Relaxed structures from a DFT study of Ag on In's site in In2O3 (Ia-3)

They can include metastable forms and reference structures, such as a clean host or a free molecule. Learned potentials proposed many of the starting structures, and made any amorphous part.

A periodic cell (32 In and 48 O atoms), relaxed in r2SCAN:
80
Lattice="0 0 -10.1568 0 10.1568 0 10.1568 0 0" pbc="T T T"
O 3.655 1.342 -9.188
O 6.502 3.736 -9.188
O 1.423 6.421 -9.188
O 8.734 8.815 -9.188
O 9.188 1.423 -8.815
O 0.969 3.655 -8.815
O 6.047 6.502 -8.815
O 4.11 8.734 -8.815
O 6.421 0.969 -8.733
O 3.736 4.11 -8.733
O 8.815 6.047 -8.733
O 1.342 9.188 -8.733
In 5.078 2.539 -7.962
In 0 7.618 -7.962
In 2.884 0 -7.618
In 7.962 0 -7.618
In 2.194 5.078 -7.618
In 7.273 5.078 -7.618
In 0 2.539 -7.273
In 5.078 7.618 -7.273
O 1.342 0.969 -6.502
O 8.815 4.11 -6.502
O 3.736 6.047 -6.502
O 6.421 9.188 -6.502
O 4.11 1.423 -6.421
O 6.047 3.655 -6.421
O 0.969 6.502 -6.421
O 9.188 8.734 -6.421
O 8.734 1.342 -6.047
O 1.423 3.736 -6.047
O 6.502 6.421 -6.047
O 3.655 8.815 -6.047
In 0 0 -5.078
In 5.078 0 -5.078
In 2.539 2.194 -5.078
In 7.618 2.884 -5.078
In 0 5.078 -5.078
In 5.078 5.078 -5.078
In 2.539 7.273 -5.078
In 7.618 7.962 -5.078
O 6.502 1.342 -4.11
O 3.655 3.736 -4.11
O 8.734 6.421 -4.11
O 1.423 8.815 -4.11
O 3.736 0.969 -3.655
O 0.969 1.423 -3.736
O 9.188 3.655 -3.736
O 6.421 4.11 -3.655
O 1.342 6.047 -3.655
O 4.11 6.502 -3.736
O 6.047 8.734 -3.736
O 8.815 9.188 -3.655
In 5.078 2.539 -2.884
In 0 7.618 -2.884
In 2.194 0 -2.539
In 7.273 0 -2.539
In 2.884 5.078 -2.539
In 7.962 5.078 -2.539
In 0 2.539 -2.195
In 5.078 7.618 -2.195
O 8.815 0.969 -1.423
O 1.342 4.11 -1.423
O 6.421 6.047 -1.423
O 3.736 9.188 -1.423
O 6.047 1.423 -1.342
O 4.11 3.655 -1.342
O 9.188 6.502 -1.342
O 0.969 8.734 -1.342
O 1.423 1.342 -0.969
O 8.734 3.736 -0.969
O 3.655 6.421 -0.969
O 6.502 8.815 -0.969
In 0 0 0
In 5.078 0 0
In 7.618 2.194 0
In 2.539 2.884 0
In 0 5.078 0
In 5.078 5.078 0
In 7.618 7.273 0
In 2.539 7.962 0

A periodic cell (1 Ag, 31 In and 48 O atoms, charge -2), relaxed in r2SCAN:
80
Lattice="0 0 -10.1568 0 10.1568 0 10.1568 0 0" pbc="T T T"
In 7.618 7.281 -10.138
In 2.53 7.969 -10.136
O 3.635 1.335 -9.177
O 6.48 3.727 -9.201
O 1.425 6.374 -9.2
O 8.592 8.723 -9.027
O 0.98 3.638 -8.824
O 6.04 6.472 -8.804
O 4.165 8.72 -8.822
O 6.368 0.956 -8.733
O 9.008 1.581 -8.709
O 3.736 4.101 -8.737
O 8.818 5.989 -8.724
O 1.429 9.033 -8.606
In 5.071 2.522 -7.973
In 10.133 7.63 -7.974
In 7.969 0.027 -7.63
In 7.272 5.049 -7.626
In 2.185 5.073 -7.637
In 2.872 10.135 -7.624
In 10.136 2.54 -7.28
In 5.106 7.625 -7.276
O 1.335 0.982 -6.524
O 8.8 4.117 -6.471
O 3.741 6.038 -6.516
O 6.429 9.199 -6.485
O 4.102 1.422 -6.421
O 6.038 3.643 -6.417
O 0.956 6.484 -6.434
O 9.195 8.73 -6.377
O 1.422 3.738 -6.056
O 8.723 1.336 -5.983
O 6.512 6.414 -6.041
O 3.684 8.802 -6.046
In 0 0 -5.082
In 5.077 0 -5.081
In 2.524 2.184 -5.087
In 7.622 2.883 -5.051
In 5.077 5.078 -5.081
In 10.155 5.079 -5.082
In 2.532 7.274 -5.11
In 7.631 7.973 -5.075
O 1.433 8.82 -4.177
O 6.471 1.354 -4.115
O 3.643 3.742 -4.12
O 8.733 6.419 -4.106
O 0.959 1.426 -3.786
O 3.726 0.957 -3.675
O 9.199 3.673 -3.728
O 1.354 6.04 -3.691
O 4.116 6.513 -3.745
O 6.053 8.734 -3.74
O 6.414 4.118 -3.646
O 8.821 9.174 -3.638
In 5.049 2.532 -2.885
In 0.018 7.616 -2.88
In 7.284 0.02 -2.538
In 2.882 5.107 -2.535
In 7.97 5.085 -2.526
In 2.185 10.13 -2.532
In 0.022 2.527 -2.19
In 5.084 7.633 -2.188
O 8.725 1.125 -1.557
O 1.146 8.576 -1.451
O 4.113 3.683 -1.358
O 1.335 4.168 -1.437
O 6.418 6.053 -1.425
O 3.786 9.199 -1.429
O 5.989 1.436 -1.339
O 9.173 6.52 -1.337
O 1.561 1.434 -1.134
O 8.728 3.783 -0.963
O 3.674 6.428 -0.961
O 6.519 8.821 -0.984
In 5.077 0 -0.003
In 7.626 2.186 -0.025
In 2.535 2.874 -0.022
In 5.077 5.077 -0.003
In 10.155 5.078 -0.002
Ag 10.155 10.153 -0.006

A periodic cell (1 Ag, 31 In and 48 O atoms, atomic moments summing to 1.9 μB), relaxed in r2SCAN:
80
Lattice="0 0 -10.1568 0 10.1568 0 10.1568 0 0" pbc="T T T"
In 7.619 2.191 -10.154
In 2.533 2.88 -10.153
O 3.654 1.343 -9.194
O 6.503 3.737 -9.189
O 1.426 6.417 -9.192
O 8.736 8.811 -9.178
O 9.174 1.42 -8.813
O 0.963 3.655 -8.816
O 6.046 6.506 -8.819
O 4.102 8.733 -8.817
O 6.415 0.967 -8.732
O 3.734 4.109 -8.733
O 8.813 6.054 -8.736
O 1.345 9.175 -8.74
In 5.078 2.54 -7.963
In 0.004 7.62 -7.968
In 2.879 0.005 -7.625
In 2.194 5.079 -7.619
In 7.273 5.08 -7.621
In 7.964 10.152 -7.623
In 0.004 2.535 -7.278
In 5.074 7.618 -7.276
O 1.342 0.965 -6.505
O 8.816 4.11 -6.509
O 3.736 6.046 -6.505
O 6.418 9.187 -6.507
O 4.108 1.425 -6.423
O 6.046 3.654 -6.422
O 0.968 6.504 -6.422
O 9.187 8.729 -6.419
O 8.732 1.342 -6.055
O 1.425 3.735 -6.05
O 6.501 6.419 -6.05
O 3.649 8.817 -6.049
In -0.001 -0.001 -5.081
In 5.077 0 -5.081
In 2.539 2.195 -5.079
In 7.618 2.883 -5.083
In 5.077 5.078 -5.081
In 10.155 5.079 -5.081
In 2.537 7.274 -5.078
In 7.615 7.961 -5.082
O 6.505 1.339 -4.112
O 3.653 3.737 -4.112
O 8.729 6.421 -4.112
O 1.422 8.814 -4.106
O 3.736 0.97 -3.655
O 0.966 1.427 -3.742
O 9.186 3.652 -3.74
O 6.418 4.11 -3.657
O 1.339 6.046 -3.652
O 4.109 6.502 -3.74
O 6.046 8.73 -3.738
O 8.813 9.191 -3.658
In 5.08 2.539 -2.885
In 10.15 7.621 -2.883
In 2.19 0.004 -2.539
In 2.882 5.075 -2.541
In 7.96 5.077 -2.543
In 7.275 10.15 -2.537
In 10.151 2.536 -2.194
In 5.076 7.616 -2.198
O 8.81 0.981 -1.422
O 1.342 4.103 -1.426
O 6.42 6.046 -1.429
O 3.739 9.189 -1.43
O 6.053 1.424 -1.345
O 4.109 3.65 -1.342
O 9.191 6.501 -1.345
O 0.981 8.736 -1.349
O 1.418 1.345 -0.984
O 8.728 3.74 -0.971
O 3.652 6.418 -0.972
O 6.501 8.814 -0.967
In 5.077 0 -0.004
Ag 10.155 0 -0.003
In 5.077 5.078 -0.003
In 10.155 5.078 -0.003
In 7.621 7.276 -0.009
In 2.536 7.965 -0.007

A periodic cell (1 Ag, 31 In and 48 O atoms, charge +2), relaxed in r2SCAN:
80
Lattice="0 0 -10.1568 0 10.1568 0 10.1568 0 0" pbc="T T T"
Ag 0.004 0.004 -10.153
In 5.085 0.006 -10.15
In 0.006 5.084 -10.151
In 5.084 5.085 -10.15
In 7.612 2.212 -10.135
In 2.555 2.906 -10.115
O 8.844 8.871 -9.272
O 3.674 1.356 -9.199
O 6.524 3.756 -9.175
O 1.426 6.458 -9.177
O 9.285 1.323 -8.859
O 0.958 3.675 -8.8
O 6.046 6.536 -8.823
O 4.053 8.754 -8.797
O 1.298 9.286 -8.835
O 6.457 0.98 -8.73
O 3.742 4.125 -8.715
O 8.809 6.115 -8.742
In 5.095 2.565 -7.944
In 0.021 7.612 -7.945
In 2.905 0.042 -7.601
In 2.212 5.096 -7.592
In 7.277 5.111 -7.606
In 7.956 10.148 -7.599
In 0.042 2.556 -7.252
In 5.058 7.619 -7.266
O 1.356 0.958 -6.483
O 8.835 4.124 -6.523
O 3.739 6.06 -6.485
O 6.413 9.186 -6.512
O 4.124 1.442 -6.415
O 6.06 3.672 -6.417
O 0.982 6.524 -6.402
O 9.189 8.743 -6.446
O 8.754 1.36 -6.104
O 1.441 3.742 -6.033
O 6.498 6.43 -6.048
O 3.633 8.835 -6.033
In 0.006 0.006 -5.072
In 5.085 0.007 -5.072
In 2.565 2.213 -5.062
In 7.619 2.891 -5.098
In 0.007 5.085 -5.072
In 5.085 5.085 -5.072
In 7.604 7.957 -5.083
In 2.55 7.277 -5.046
O 6.536 1.334 -4.11
O 3.671 3.74 -4.097
O 8.727 6.427 -4.113
O 1.415 8.809 -4.041
O 0.98 1.426 -3.7
O 9.186 3.645 -3.744
O 6.43 4.109 -3.659
O 4.109 6.498 -3.727
O 6.044 8.727 -3.729
O 8.812 9.211 -3.663
O 3.755 0.982 -3.633
O 1.334 6.046 -3.621
In 5.11 2.551 -2.88
In 10.126 7.614 -2.894
In 7.957 5.074 -2.553
In 2.212 0.022 -2.545
In 2.891 5.059 -2.539
In 7.263 10.126 -2.543
In 10.147 2.558 -2.201
In 5.073 7.604 -2.2
O 1.36 4.053 -1.403
O 6.427 6.044 -1.43
O 3.711 9.189 -1.414
O 8.871 0.884 -1.312
O 6.115 1.416 -1.348
O 4.123 3.634 -1.322
O 9.211 6.494 -1.345
O 0.884 8.845 -1.286
O 8.742 3.711 -0.968
O 3.645 6.413 -0.971
O 1.323 1.298 -0.872
O 6.494 8.812 -0.946
In 7.614 7.263 -0.03
In 2.557 7.956 -0.01

A periodic cell (1 Ag, 31 In and 48 O atoms, charge -4), relaxed in r2SCAN:
80
Lattice="0 0 -10.1568 0 10.1568 0 10.1568 0 0" pbc="T T T"
In 5.085 5.089 -10.152
In 10.154 5.076 -10.151
Ag 0.1 0.1 -10.056
In 7.628 7.297 -10.134
In 2.527 7.972 -10.131
O 3.637 1.339 -9.172
O 6.489 3.734 -9.197
O 1.427 6.373 -9.197
O 8.623 8.745 -9.045
O 0.985 3.637 -8.818
O 6.054 6.486 -8.803
O 4.173 8.73 -8.822
O 6.371 0.96 -8.729
O 9.008 1.593 -8.702
O 3.746 4.11 -8.727
O 8.823 5.995 -8.721
O 1.453 9.009 -8.565
In 5.079 2.53 -7.963
In 10.132 7.626 -7.967
In 7.971 0.026 -7.63
In 2.194 5.08 -7.627
In 7.279 5.055 -7.618
In 2.889 10.143 -7.61
In 10.143 2.548 -7.268
In 5.11 7.63 -7.274
O 1.339 0.986 -6.52
O 8.811 4.12 -6.467
O 3.749 6.05 -6.513
O 6.434 9.204 -6.484
O 4.11 1.43 -6.411
O 6.049 3.644 -6.408
O 0.96 6.49 -6.423
O 9.196 8.73 -6.376
O 8.73 1.335 -5.983
O 1.43 3.747 -6.046
O 6.52 6.416 -6.039
O 3.689 8.812 -6.037
In 5.089 0.006 -5.072
In 2.53 2.194 -5.078
In 0.006 5.085 -5.067
In 5.083 5.083 -5.074
In 2.538 7.28 -5.103
In 7.636 7.969 -5.068
In 0.006 10.155 -5.081
In 7.63 2.883 -5.047
O 1.436 8.824 -4.162
O 6.486 1.354 -4.102
O 3.644 3.75 -4.107
O 8.738 6.422 -4.094
O 0.96 1.428 -3.785
O 3.734 0.961 -3.668
O 9.204 3.673 -3.722
O 1.354 6.055 -3.671
O 4.117 6.521 -3.741
O 6.063 8.738 -3.735
O 6.417 4.118 -3.637
O 8.83 9.18 -3.636
In 5.054 2.538 -2.877
In 0.022 7.628 -2.86
In 7.297 0.022 -2.528
In 2.883 5.11 -2.527
In 7.969 5.089 -2.521
In 2.19 10.133 -2.532
In 0.026 2.527 -2.185
In 5.089 7.636 -2.188
O 8.745 1.11 -1.531
O 1.334 4.174 -1.427
O 6.422 6.063 -1.419
O 1.111 8.624 -1.413
O 3.78 9.196 -1.428
O 5.995 1.436 -1.333
O 4.12 3.689 -1.345
O 9.179 6.521 -1.327
O 1.592 1.454 -1.148
O 8.729 3.78 -0.961
O 3.672 6.435 -0.953
O 6.521 8.829 -0.977
In 5.076 0.005 -0.002
In 7.625 2.19 -0.024
In 2.547 2.889 -0.014

A periodic cell (1 Ag, 31 In and 48 O atoms, charge -1, atomic moments summing to 0.9 μB), relaxed in r2SCAN:
80
Lattice="0 0 -10.1568 0 10.1568 0 10.1568 0 0" pbc="T T T"
In 7.616 2.198 -10.142
O 3.637 1.339 -9.189
O 6.482 3.745 -9.188
O 1.429 6.405 -9.194
O 8.71 8.824 -9.15
O 0.97 3.655 -8.818
O 6.052 6.506 -8.817
O 4.113 8.722 -8.822
O 6.363 0.955 -8.726
O 9.023 1.582 -8.698
O 3.73 4.106 -8.737
O 8.816 6.048 -8.729
O 1.363 9.15 -8.738
In 5.066 2.535 -7.965
In 0.003 7.639 -7.981
In 7.968 0.043 -7.622
In 2.189 5.077 -7.629
In 7.272 5.074 -7.623
In 2.867 10.151 -7.632
In 10.136 2.555 -7.263
In 5.089 7.627 -7.281
O 1.334 0.976 -6.516
O 8.799 4.132 -6.477
O 3.742 6.042 -6.515
O 6.428 9.199 -6.501
O 4.099 1.423 -6.42
O 6.04 3.65 -6.417
O 0.963 6.5 -6.435
O 9.185 8.737 -6.42
O 3.666 8.812 -6.058
O 8.731 1.341 -5.977
O 1.423 3.737 -6.049
O 6.503 6.423 -6.047
In -0.001 -0.001 -5.081
In 5.077 0 -5.081
In 2.528 2.185 -5.078
In 7.614 2.887 -5.061
In 5.077 5.078 -5.081
In 10.155 5.079 -5.081
In 2.54 7.269 -5.101
In 7.626 7.971 -5.084
O 1.423 8.815 -4.184
O 6.489 1.344 -4.103
O 3.651 3.733 -4.116
O 8.731 6.419 -4.113
O 3.727 0.958 -3.66
O 0.97 1.419 -3.742
O 9.192 3.657 -3.726
O 1.355 6.025 -3.685
O 4.113 6.506 -3.744
O 6.055 8.733 -3.741
O 6.412 4.114 -3.647
O 8.82 9.18 -3.646
In 5.065 2.53 -2.881
In 0.018 7.602 -2.899
In 7.287 0.004 -2.529
In 2.883 5.081 -2.539
In 7.965 5.079 -2.533
In 2.186 10.114 -2.54
In 10.152 2.517 -2.182
In 5.09 7.62 -2.197
O 1.131 8.574 -1.463
O 8.791 1.006 -1.424
O 1.338 4.109 -1.433
O 6.424 6.05 -1.424
O 3.791 9.201 -1.436
O 6.041 1.434 -1.34
O 4.102 3.65 -1.344
O 9.184 6.501 -1.343
O 1.444 1.332 -1.012
O 8.725 3.752 -0.968
O 3.673 6.411 -0.974
O 6.517 8.817 -0.972
In 5.077 0 -0.003
Ag 10.155 0 -0.003
In 2.519 2.865 -0.006
In 5.077 5.078 -0.003
In 10.155 5.078 -0.003
In 7.635 7.292 0.001
In 2.539 7.958 -0.019

A periodic cell (1 Ag, 31 In and 48 O atoms, charge +1, atomic moments summing to 0.9 μB), relaxed in r2SCAN:
80
Lattice="0 0 -10.1568 0 10.1568 0 10.1568 0 0" pbc="T T T"
In 2.535 2.881 -10.131
In 2.553 7.955 -10.141
O 8.84 8.86 -9.266
O 3.658 1.341 -9.199
O 6.513 3.739 -9.191
O 1.432 6.406 -9.191
O 9.251 1.343 -8.878
O 0.954 3.653 -8.811
O 6.054 6.516 -8.829
O 4.113 8.74 -8.808
O 6.449 0.973 -8.741
O 3.738 4.106 -8.727
O 8.812 6.103 -8.741
O 1.372 9.165 -8.72
In 5.089 2.544 -7.961
In 0.035 7.608 -7.954
In 2.901 0.007 -7.605
In 2.205 5.074 -7.605
In 7.278 5.092 -7.624
In 7.965 10.142 -7.625
In 0.026 2.531 -7.274
In 5.073 7.609 -7.272
O 1.349 0.956 -6.487
O 8.827 4.108 -6.532
O 3.738 6.047 -6.498
O 6.42 9.184 -6.517
O 4.117 1.428 -6.422
O 6.051 3.661 -6.429
O 0.98 6.503 -6.405
O 9.185 8.73 -6.448
O 8.742 1.346 -6.1
O 6.502 6.417 -6.053
O 1.43 3.73 -6.043
O 3.648 8.814 -6.034
In 2.548 2.197 -5.071
In 7.613 2.884 -5.104
In 0 5.076 -5.081
In 5.078 5.075 -5.081
In 2.544 7.268 -5.057
In 7.609 7.954 -5.09
In 0.001 10.153 -5.081
In 5.078 10.154 -5.081
O 6.509 1.338 -4.128
O 3.655 3.735 -4.109
O 8.727 6.421 -4.118
O 1.416 8.805 -4.061
O 9.177 3.649 -3.756
O 0.972 1.422 -3.713
O 6.419 4.104 -3.663
O 4.106 6.491 -3.732
O 6.04 8.724 -3.739
O 8.809 9.195 -3.675
O 3.737 0.968 -3.643
O 1.33 6.044 -3.629
In 5.084 2.542 -2.889
In 10.13 7.621 -2.887
In 7.952 5.078 -2.557
In 7.257 10.145 -2.556
In 2.191 0.01 -2.536
In 2.88 5.06 -2.537
In 10.121 2.543 -2.208
In 5.069 7.607 -2.2
O 8.784 0.986 -1.441
O 6.044 1.412 -1.353
O 1.345 4.049 -1.42
O 6.42 6.045 -1.434
O 9.203 6.498 -1.35
O 3.709 9.179 -1.42
O 4.104 3.636 -1.332
O 0.906 8.808 -1.283
O 8.725 3.746 -0.97
O 3.644 6.413 -0.97
O 6.499 8.811 -0.962
O 1.317 1.292 -0.894
In 7.605 2.197 -0.02
In 0 5.076 -0.002
In 5.079 5.075 -0.003
In 7.622 7.271 -0.03
Ag -0.001 10.154 -0.003
In 5.079 10.154 -0.002

A periodic cell (1 Ag, 31 In and 48 O atoms, charge -2), relaxed in r2SCAN:
80
Lattice="0 0 -10.1568 0 10.1568 0 10.1568 0 0" pbc="T T T"
In 7.605 2.181 -10.152
In 0.004 5.07 -10.155
In 7.601 7.268 -10.152
In 10.151 10.137 -10.152
In 5.066 5.089 -10.146
In 2.541 7.967 -10.135
In 5.076 10.125 -10.14
O 3.834 1.47 -9.377
O 6.507 3.735 -9.198
O 1.431 6.375 -9.199
O 8.672 8.813 -9.19
O 4.225 8.558 -8.965
O 9.189 1.43 -8.82
O 0.96 3.636 -8.818
O 6.074 6.471 -8.801
O 1.248 9.097 -8.824
O 6.446 0.956 -8.734
O 3.729 4.142 -8.734
O 8.825 6.038 -8.737
In 5.064 2.515 -7.968
In 0.003 7.624 -7.974
Ag 2.849 0.039 -7.643
In 2.185 5.077 -7.618
In 7.275 5.077 -7.62
In 7.96 10.154 -7.618
In 10.149 2.536 -7.261
In 5.055 7.641 -7.279
O 8.818 4.117 -6.5
O 3.729 6.014 -6.51
O 6.44 9.193 -6.508
O 1.219 1.067 -6.39
O 6.064 3.676 -6.438
O 0.962 6.521 -6.417
O 9.184 8.724 -6.416
O 4.194 1.572 -6.307
O 8.651 1.341 -6.048
O 1.428 3.786 -6.036
O 6.505 6.414 -6.042
O 3.812 8.696 -5.888
In 5.064 0.022 -5.105
In 10.136 0.021 -5.073
In 2.529 2.186 -5.1
In 7.593 2.888 -5.085
In 0 5.088 -5.081
In 5.063 5.068 -5.097
In 2.55 7.28 -5.076
In 7.599 7.968 -5.089
O 6.498 1.346 -4.098
O 3.64 3.736 -4.108
O 8.724 6.423 -4.111
O 1.407 8.818 -4.118
O 0.959 1.432 -3.69
O 9.18 3.658 -3.734
O 6.411 4.111 -3.656
O 1.338 6.051 -3.651
O 4.121 6.47 -3.725
O 6.063 8.734 -3.73
O 8.81 9.193 -3.657
O 3.726 0.975 -3.629
In 5.061 2.528 -2.879
In 10.153 7.623 -2.892
In 2.185 -0.001 -2.537
In 7.266 -0.001 -2.542
In 2.885 5.078 -2.544
In 7.951 5.077 -2.542
In 10.15 2.533 -2.181
In 5.065 7.623 -2.204
O 3.732 9.181 -1.464
O 8.815 0.96 -1.423
O 6.068 1.419 -1.358
O 4.122 3.687 -1.364
O 1.339 4.106 -1.43
O 6.414 6.043 -1.428
O 0.961 8.722 -1.374
O 9.182 6.495 -1.347
O 1.411 1.337 -0.95
O 8.724 3.734 -0.969
O 3.641 6.416 -0.981
O 6.513 8.806 -0.989
In 2.551 2.883 -0.007

A periodic cell (1 Ag, 31 In and 48 O atoms), relaxed in r2SCAN:
80
Lattice="0 0 -10.1568 0 10.1568 0 10.1568 0 0" pbc="T T T"
In 5.073 5.099 -10.15
In 7.611 7.288 -10.144
In 2.546 7.982 -10.142
O 3.762 1.464 -9.358
O 6.5 3.759 -9.193
O 1.406 6.451 -9.18
O 8.773 8.816 -9.19
O 9.198 1.432 -8.826
O 0.964 3.673 -8.83
O 6.005 6.561 -8.805
O 6.456 0.973 -8.737
O 3.728 4.151 -8.741
O 8.79 6.046 -8.729
O 4.02 8.866 -8.719
O 1.338 9.212 -8.698
In 5.044 2.516 -8.007
In 10.143 7.594 -7.938
In 7.978 -0.001 -7.619
In 2.19 5.079 -7.619
In 7.239 5.078 -7.618
Ag 2.742 10.151 -7.617
In 10.143 2.562 -7.3
In 5.044 7.641 -7.228
O 1.345 0.942 -6.543
O 4.024 1.296 -6.513
O 8.79 4.111 -6.508
O 3.727 6.006 -6.494
O 6.455 9.184 -6.499
O 6.006 3.596 -6.431
O 0.964 6.482 -6.407
O 9.198 8.724 -6.411
O 1.407 3.704 -6.058
O 8.777 1.34 -6.049
O 6.5 6.399 -6.043
O 3.761 8.695 -5.879
In 2.55 2.174 -5.097
In 7.613 2.867 -5.093
In 5.074 5.059 -5.085
In 10.15 5.064 -5.075
In 7.616 7.947 -5.072
In 0 10.129 -5.064
In 5.073 10.115 -5.08
In 2.55 7.245 -5.047
O 6.494 1.326 -4.143
O 3.648 3.714 -4.135
O 8.736 6.414 -4.104
O 1.418 8.805 -4.084
O 0.976 1.419 -3.769
O 3.745 0.97 -3.665
O 9.181 3.645 -3.744
O 6.428 4.102 -3.669
O 4.13 6.457 -3.703
O 6.076 8.717 -3.709
O 1.338 6.034 -3.647
O 8.819 9.179 -3.642
In 5.084 2.54 -2.892
In 0.003 7.612 -2.868
In 2.208 0 -2.54
In 7.273 0 -2.54
In 2.891 5.079 -2.54
In 7.952 5.079 -2.54
In 0.004 2.543 -2.213
In 5.083 7.617 -2.187
O 8.819 0.977 -1.438
O 6.076 1.438 -1.371
O 4.13 3.701 -1.377
O 1.338 4.121 -1.434
O 6.427 6.055 -1.411
O 3.742 9.186 -1.412
O 9.181 6.512 -1.336
O 0.975 8.738 -1.313
O 1.419 1.351 -0.996
O 8.737 3.744 -0.977
O 3.648 6.444 -0.945
O 6.491 8.832 -0.936
In -0.001 0.026 -0.017
In 5.072 0.043 0
In 7.616 2.211 -0.008
In 2.55 2.912 -0.034
In 10.15 5.092 -0.006

A periodic cell (1 Ag, 31 In and 48 O atoms, atomic moments summing to 1.9 μB), relaxed in r2SCAN:
80
Lattice="0 0 -10.1568 0 10.1568 0 10.1568 0 0" pbc="T T T"
In 0.02 0.01 -10.151
In 7.63 2.197 -10.155
In 0.003 5.082 -10.155
In 7.627 7.278 -10.152
In 2.55 7.968 -10.15
O 3.668 1.365 -9.224
O 6.509 3.741 -9.189
O 1.433 6.418 -9.188
O 8.752 8.819 -9.188
O 9.199 1.426 -8.813
O 0.971 3.66 -8.816
O 6.046 6.512 -8.814
O 4.134 8.743 -8.812
O 6.434 0.972 -8.735
O 3.743 4.112 -8.733
O 8.818 6.051 -8.728
O 1.361 9.176 -8.739
In 5.082 2.534 -7.97
In 0.017 7.617 -7.957
In 2.2 5.077 -7.617
In 7.278 5.077 -7.616
Ag 2.913 10.156 -7.617
In 7.972 10.155 -7.617
In 0.016 2.537 -7.276
In 5.082 7.62 -7.264
O 1.36 0.979 -6.493
O 8.818 4.103 -6.504
O 3.743 6.042 -6.499
O 6.433 9.181 -6.498
O 4.133 1.41 -6.423
O 6.045 3.641 -6.419
O 0.971 6.493 -6.417
O 9.198 8.727 -6.42
O 8.752 1.335 -6.046
O 1.434 3.735 -6.044
O 6.509 6.413 -6.044
O 3.667 8.789 -6.011
In 2.55 2.185 -5.083
In 7.626 2.875 -5.081
In 0.003 5.071 -5.077
In 5.085 5.072 -5.077
In 2.534 7.26 -5.072
In 7.63 7.957 -5.078
In 0.02 10.144 -5.083
In 5.089 10.146 -5.076
O 6.512 1.336 -4.111
O 3.66 3.73 -4.112
O 8.739 6.416 -4.107
O 1.431 8.807 -4.099
O 3.748 0.965 -3.655
O 0.977 1.421 -3.74
O 9.191 3.65 -3.737
O 6.428 4.106 -3.655
O 4.117 6.496 -3.732
O 6.059 8.724 -3.733
O 8.825 9.185 -3.654
O 1.343 6.039 -3.649
In 5.086 2.537 -2.884
In 0.006 7.616 -2.876
In 2.888 5.077 -2.538
In 7.966 5.077 -2.538
In 2.205 10.155 -2.538
In 7.287 10.155 -2.538
In 0.006 2.538 -2.2
In 5.086 7.617 -2.192
O 8.825 0.968 -1.422
O 1.342 4.114 -1.427
O 6.428 6.048 -1.421
O 3.748 9.189 -1.422
O 6.059 1.428 -1.343
O 4.117 3.658 -1.344
O 9.192 6.504 -1.339
O 0.977 8.733 -1.336
O 1.432 1.346 -0.977
O 8.739 3.738 -0.97
O 3.66 6.423 -0.964
O 6.512 8.817 -0.964
In 5.089 0.007 -0.001
In 2.534 2.895 -0.005
In 5.085 5.081 0

A periodic cell (1 Ag, 31 In and 48 O atoms, charge +2), relaxed in r2SCAN:
80
Lattice="0 0 -10.1568 0 10.1568 0 10.1568 0 0" pbc="T T T"
In 7.621 7.282 -10.149
O 6.493 3.747 -9.179
O 1.41 6.453 -9.17
O 8.8 8.817 -9.178
O 3.536 1.313 -9.143
O 9.187 1.417 -8.812
O 0.948 3.684 -8.817
O 5.998 6.54 -8.823
O 6.404 0.977 -8.735
O 3.724 4.078 -8.731
O 8.784 6.052 -8.721
O 4.093 8.863 -8.722
O 1.447 9.219 -8.665
In 5.084 2.546 -7.977
In 10.142 7.587 -7.928
In 2.184 5.072 -7.612
In 7.255 5.072 -7.612
Ag 2.915 10.151 -7.614
In 7.962 10.15 -7.612
In 10.141 2.558 -7.296
In 5.082 7.599 -7.246
O 1.445 0.923 -6.557
O 4.089 1.279 -6.508
O 8.782 4.092 -6.502
O 3.724 6.064 -6.493
O 6.404 9.167 -6.491
O 5.995 3.603 -6.399
O 0.949 6.46 -6.409
O 9.185 8.726 -6.412
O 1.411 3.69 -6.056
O 3.537 8.829 -6.084
O 8.798 1.326 -6.046
O 6.493 6.396 -6.044
In 2.535 2.19 -5.059
In 7.62 2.862 -5.074
In 10.131 5.05 -5.067
In 5.074 5.076 -5.058
In 2.487 7.229 -5.056
In 7.624 7.932 -5.065
In 0.003 10.116 -5.062
In 5.094 10.112 -5.047
O 6.5 1.321 -4.119
O 3.648 3.725 -4.116
O 8.726 6.404 -4.099
O 1.425 8.795 -4.082
O 0.971 1.402 -3.765
O 3.742 0.951 -3.687
O 9.173 3.635 -3.739
O 6.413 4.098 -3.655
O 4.088 6.507 -3.734
O 6.044 8.705 -3.727
O 1.317 6.023 -3.644
O 8.813 9.17 -3.642
In 5.079 2.543 -2.886
In 10.147 7.601 -2.857
In 2.865 5.072 -2.534
In 7.949 5.072 -2.534
In 7.282 10.149 -2.533
In 2.202 10.15 -2.535
In 10.144 2.541 -2.212
In 5.08 7.601 -2.182
O 8.812 0.974 -1.424
O 1.315 4.121 -1.426
O 6.415 6.046 -1.413
O 3.743 9.192 -1.387
O 6.04 1.435 -1.341
O 4.088 3.638 -1.335
O 9.173 6.51 -1.33
O 0.972 8.74 -1.303
O 1.427 1.349 -0.988
O 8.725 3.741 -0.969
O 3.648 6.419 -0.952
O 6.5 8.821 -0.945
In 0.003 0.028 -0.008
In 5.095 0.028 -0.021
In 7.626 2.211 -0.003
In 2.486 2.917 -0.012
In 5.074 5.068 -0.01
In 10.13 5.094 -0.001
In 2.536 7.953 -0.009
